Trigonal CuZnPb2O6 from first principles

CuZnPb2O6 was derived from CuZnSn2O6 (R3; itself made from ZnGeO3 by substitution) by replacing Sn by Pb.

Method
PBE: plane-wave DFT (VASP), gave the structure
MACE-MPA-0: machine-learned potential, relaxed for itself
PBEsol+D3(BJ): plane-wave DFT (GPAW), at the PBE geometry

Computing times, on virtual CPUs of a shared server
Method | k-points | One run
PBE (VASP) | 7×7×7 | not given
PBEsol+D3(BJ) (GPAW) | 7×7×7 | 5.1 min on 8 CPUs
r2SCAN (VASP) | 7×7×7 | not given
MACE-MPA-0 | n/a | under 1 s on 1 CPU
One run is the wall time to compute the 10-atom cell from scratch, at fixed geometry with those k-points, plus any analysis of its bands, orbitals and charges, which differs between methods.

A machine-learned potential finds that this structure, once disturbed, distorts and gains at least 5 meV per atom. The density of states is a broadened average over interpolated bands, and can be 20% or more from the value at the Fermi level itself. PBE often misses the gap of magnetic compounds like this one. The spins were started parallel, and another order may lie lower. A review of the runs doubts the density of states, spin moment per atom and formation energy from PBEsol+D3(BJ) (GPAW), as the run may have ended in a false, metastable or unconverged electronic or spin state.

Structure
The crystal is trigonal, R3 (No. 146, hexagonal axes), with a = 5.498 Å, c = 14.549 Å. Its sites are O 9b (0.0475, 0.3503, 0.2682), 9b (0.3055, 0.2844, 0.1025); Cu 3a (0, 0, 0.2018); Zn 3a (0, 0, 0.7101); Pb 3a (0, 0, 0.4925), 3a (0, 0, 0.9887).

Properties
Property | Method and value
Formation energy (eV/atom) | PBE gives −0.851, MACE-MPA-0 gives −1.007
Spin moment per atom (μB) | PBE gives 0.11, PBEsol+D3(BJ) gives 0.00
Volume per atom (Å³) | PBE gives 12.70, MACE-MPA-0 gives 12.54
Bulk modulus (GPa) | MACE-MPA-0 gives 123
Density of states at E_F (states/eV per atom) | PBE gives 0.32, PBEsol+D3(BJ) gives 0.61

It has no band gap in PBE, and the states at the Fermi level are mainly Cu d and O p. With 10×10×10 k-points in place of 7×7×7, PBE converged to another spin state.

Stability
At 0 K, MACE-MPA-0 finds no imaginary vibration in a supercell of 80 atoms.